Tetragonal LuBiO2I2 from first principles

This crystal was built from YBiO2I2 (P4mm) by replacing Y by Lu.

Method
The geometry is from r2SCAN+D3(BJ) (our DFT code, 500 eV cutoff) under symmetry constraints. Values from the hybrid HSE06+D3(BJ) (our DFT code) and rVV10 (our DFT code) follow a separate relaxation.

Computing times, on virtual CPUs of a shared AMD EPYC server
Method | k-points | One run
r2SCAN+D3(BJ) (our DFT code) | 7×7×3 | 44 s on 1 CPU
r2SCAN+D3(BJ) (VASP) | 7×7×3 | not given
rVV10 (our DFT code) | 7×7×3 | 31 s on 1 CPU
r2SCAN+rVV10 (VASP) | 7×7×3 | not given
TASK (VASP) | 7×7×3 | not given
DD-r2SCANH (VASP) | 4×4×2 | not given
HSE06+D3(BJ) (our DFT code) | 4×4×2 | 74 s on 1 CPU
One run is the wall time to compute the 6-atom cell from scratch, at fixed geometry with those k-points, plus any analysis of its bands, orbitals and charges, which differs between methods. One run of DD-r2SCANH (VASP) leaves out the run for its permittivity. Semilocal runs correct the energies, forces and stresses of HSE06+D3(BJ) (our DFT code) for a coarse k-mesh, and a single run's time leaves them out.

Spin-orbit coupling is left out of the properties listed below, though the crystal holds Bi and I. The formation energy's elemental references include the I2 molecule. HSE06+D3(BJ) (our DFT code): In tests on layered crystals, this functional made a layer's own lattice about 1% too small, and put the layers about 3% too close. The HSE06+D3(BJ) k-mesh is coarse, which can put its gap about 0.05 eV off.

Structure
The crystal is tetragonal (P4mm). Its primitive cell in fractional coordinates:
a, b, c = 3.91, 3.91, 9.272 Å; α, β, γ = 90°, 90°, 90°
O 0.5 0 0.1154
O 0 0.5 0.1154
Lu 0 0 0.0028
I 0 0 0.4548
I 0.5 0.5 0.8037
Bi 0.5 0.5 0.2499

Properties
Property | Method and value
Band gap (eV) | r2SCAN+D3(BJ) gives 2.36, HSE06+D3(BJ) gives 2.83, rVV10 gives 1.75
Formation energy (eV/atom) | r2SCAN+D3(BJ) gives −2.127, HSE06+D3(BJ) gives −2.100, rVV10 gives −2.063
Volume per atom (Å³) | r2SCAN+D3(BJ) gives 23.63, HSE06+D3(BJ) gives 22.45, rVV10 gives 24.32
Bulk modulus (GPa) | HSE06+D3(BJ) gives 43, rVV10 gives 38
Harmonic-mean electron mass (m_e) | r2SCAN+D3(BJ) gives 0.269, HSE06+D3(BJ) gives 0.250, rVV10 gives 0.236
Harmonic-mean hole mass (m_e) | r2SCAN+D3(BJ) gives 0.63, HSE06+D3(BJ) gives 0.58, rVV10 gives 0.65

In r2SCAN+D3(BJ) the gap is indirect; the valence edge is mainly I p; the conduction edge is mainly Bi p.

Stability
At 0 K, r2SCAN+D3(BJ) finds no imaginary vibration at the zone centre.